Relaxed structures from a DFT study of In2O3 (Ia-3) with Ge on 3.12% of the In sites (9.5×10²⁰ cm⁻³); periodic array of neutral dopants, site beside 6 O, at the undoped r2SCAN lattice

They can include metastable forms, forms that only their symmetry keeps from distorting, and reference structures, such as a clean host or a free molecule. Many lattices were held, and may come from another functional.

A doped cell (1 Ge, 31 In and 48 O atoms), relaxed in r2SCAN on the undoped crystal's lattice:
80
Lattice="10.1568 0 0 0 10.1568 0 0 0 10.1568" pbc="T T T"
In 10.155 0.008 0.006
In 2.54 2.868 0.009
In 5.071 10.138 0.004
O 3.653 1.332 0.974
O 6.513 3.728 0.994
O 1.424 6.408 0.951
O 8.731 8.807 0.954
O 9.168 1.445 1.331
O 0.951 3.651 1.334
O 6.061 6.492 1.296
O 4.103 8.722 1.335
O 6.41 0.965 1.42
O 3.742 4.102 1.423
O 8.825 6.033 1.394
O 1.338 9.183 1.422
In 5.08 2.538 2.216
In 0 7.619 2.189
In 2.874 0 2.539
In 7.949 0 2.539
In 2.2 5.078 2.539
In 7.287 5.078 2.539
In 0 2.538 2.889
In 5.08 7.619 2.862
O 1.338 0.974 3.656
O 4.103 1.435 3.743
O 8.825 4.124 3.684
O 3.742 6.054 3.655
O 0.951 6.505 3.745
O 9.168 8.712 3.748
O 6.41 9.192 3.659
O 6.061 3.665 3.783
O 8.731 1.35 4.124
O 1.424 3.749 4.127
O 6.513 6.429 4.085
O 3.653 8.824 4.105
In 5.071 0.019 5.075
In 2.547 2.21 5.085
In 7.64 2.909 5.107
In 5.111 5.107 5.093
In 10.148 5.097 5.095
In 2.54 7.288 5.069
In 7.593 7.952 5.097
In 10.155 10.148 5.072
O 6.503 1.387 6.063
O 3.725 3.747 6.056
O 1.412 8.816 6.056
O 8.552 6.31 6.207
O 0.943 1.448 6.407
O 4.11 6.506 6.416
O 6.038 8.762 6.415
O 3.728 0.984 6.51
O 9.15 3.796 6.519
O 1.327 6.06 6.503
O 8.811 9.149 6.507
O 6.573 4.204 6.622
In 5.096 2.543 7.294
In 10.145 7.604 7.288
In 2.188 0 7.618
In 7.277 0 7.618
In 2.887 5.078 7.618
Ge 7.959 5.078 7.618
In 10.145 2.553 7.947
In 5.096 7.613 7.941
O 6.573 5.953 8.613
O 8.811 1.008 8.728
O 1.327 4.097 8.733
O 9.15 6.361 8.716
O 3.728 9.173 8.726
O 6.038 1.395 8.82
O 4.11 3.65 8.819
O 0.943 8.709 8.828
O 8.552 3.847 9.028
O 1.412 1.341 9.179
O 3.725 6.41 9.179
O 6.503 8.77 9.172
In 7.593 2.205 10.138
In 5.111 5.05 10.142
In 10.148 5.06 10.14
In 7.64 7.247 10.129
In 2.547 7.946 10.15

A doped cell (1 Ge, 31 In and 48 O atoms), relaxed in r2SCAN on the undoped crystal's lattice:
80
Lattice="10.1568 0 0 0 10.1568 0 0 0 10.1568" pbc="T T T"
In 5.078 0 0
In 7.649 2.162 0.026
In 2.526 2.872 0.029
In 0 5.079 0
In 5.079 5.079 0
O 8.874 8.904 0.794
O 3.688 1.355 0.96
O 6.526 3.733 0.971
O 1.422 6.472 0.965
O 9.365 1.282 1.252
O 6.052 6.527 1.326
O 4.049 8.746 1.343
O 1.253 9.366 1.281
O 6.47 0.964 1.422
O 0.96 3.689 1.354
O 3.735 4.115 1.431
O 8.813 6.106 1.411
In 5.096 2.553 2.203
In 0.025 7.648 2.162
In 2.871 0.029 2.526
In 7.283 5.096 2.535
In 7.995 10.131 2.509
In 2.203 5.096 2.552
In 0.029 2.526 2.87
In 5.061 7.623 2.873
O 8.83 4.105 3.632
O 6.423 9.186 3.632
O 1.354 0.96 3.688
O 4.115 1.431 3.734
O 6.059 3.662 3.737
O 3.737 6.059 3.661
O 0.97 6.524 3.733
O 9.193 8.734 3.687
O 8.746 1.343 4.05
O 1.431 3.734 4.114
O 6.494 6.42 4.098
O 3.631 8.831 4.105
In 0 0 5.078
In 5.078 0 5.079
In 2.553 2.202 5.096
In 7.622 2.873 5.061
In 0 5.077 5.079
In 5.078 5.079 5.079
In 2.534 7.283 5.095
In 7.604 7.954 5.061
O 8.726 6.422 6.041
O 6.526 1.325 6.052
O 3.662 3.737 6.059
O 1.41 8.813 6.105
O 9.185 3.631 6.424
O 4.098 6.496 6.42
O 6.042 8.726 6.422
O 3.734 0.971 6.526
O 0.965 1.421 6.469
O 6.419 4.098 6.495
O 1.327 6.051 6.526
O 8.802 9.196 6.469
In 5.096 2.534 7.284
In 10.128 7.63 7.285
In 2.163 0.023 7.646
In 2.875 5.061 7.622
In 7.954 5.061 7.605
In 7.286 10.127 7.631
In 10.133 2.509 7.995
In 5.061 7.604 7.954
O 1.344 4.051 8.746
O 6.423 6.043 8.727
O 3.687 9.192 8.735
O 6.108 1.411 8.814
O 4.106 3.631 8.832
O 9.197 6.47 8.802
O 8.906 0.792 8.873
O 0.793 8.873 8.904
O 8.736 3.687 9.192
O 3.632 6.423 9.186
O 6.468 8.802 9.197
O 1.286 1.252 9.364
In 7.631 7.287 10.128
In 2.509 7.995 10.132
Ge 0.003 -0.001 10.155
